Y3InAg2 (P-3m1)

Y3InAg2 was derived from YAg (Pm-3m) by replacing 33.3% of the Ag by In in an ordered pattern.

How was it computed?
PBEsol: plane-wave DFT (VASP), gave the structure
PET-OMAD-S: machine-learned potential, relaxed for itself

Computing times, on virtual CPUs of a shared Intel Xeon server
Method | k-points | One run
PBEsol (VASP) | 9×9×7 | 2.7 min on 1 CPU
r2SCAN (VASP) | 9×9×7 | 5 min on 2 CPUs
PET-OMAD-S | n/a | under 1 s on 1 CPU
One run is the wall time to compute the 6-atom cell from scratch, at fixed geometry with those k-points, plus any analysis of its bands, orbitals and charges, which differs between methods.

The thermal expansion is from quasi-harmonic theory to first order, for the perfect crystal. Against 85 measured crystals, PBEsol's mean coefficient was typically 8% off in insulators and 12% in metals, mostly too low, and one time in ten a quarter off or more. The phonons were computed in supercells, with k-meshes of their own and a smearing of 0.3 eV. The learned potential's expansion is only a rough guide: typically 10% off PBEsol's, and at times a third or more. A metal's electrons add a small part, which the learned potential leaves out. The heat capacity is that of harmonic phonons and any free electrons at the static lattice, with the work of expansion. Against 97 measured crystals, PBEsol's heat capacity was typically 1.5% off, and one time in ten 5% or more.

Where are the atoms?
data_Y3InAg2
_symmetry_space_group_name_H-M 'P-3m1'
_symmetry_Int_Tables_number 164
_cell_length_a 5.107
_cell_length_b 5.107
_cell_length_c 6.331
_cell_angle_alpha 90
_cell_angle_beta 90
_cell_angle_gamma 120
loop_
_atom_site_label
_atom_site_fract_x
_atom_site_fract_y
_atom_site_fract_z
Y1 0.3333 0.6667 0.1899
Y2 0 0 0.5
In1 0 0 0
Ag1 0.6667 0.3333 0.2996

What is known of its stability?
At 0 K, PBEsol finds no imaginary vibration at the zone centre. Its PBEsol energy of mixing from YAg and YIn in the Pm-3m structure is −5 meV/atom.

What does the calculation predict?
Formation energy (eV/atom): PBEsol gives −0.419, PET-OMAD-S gives −0.418
Volume per atom (Å³): PBEsol gives 23.83, PET-OMAD-S gives 23.86
Mean linear thermal expansion coefficient at 300 K (10⁻⁶/K): PBEsol gives 13.9, PET-OMAD-S gives 16.0
Heat capacity at constant pressure at 300 K (J/(K·mol of atoms)): PBEsol gives 25.5, PET-OMAD-S gives 25.1

It has no band gap in PBEsol, and the states at the Fermi level are mainly Y d.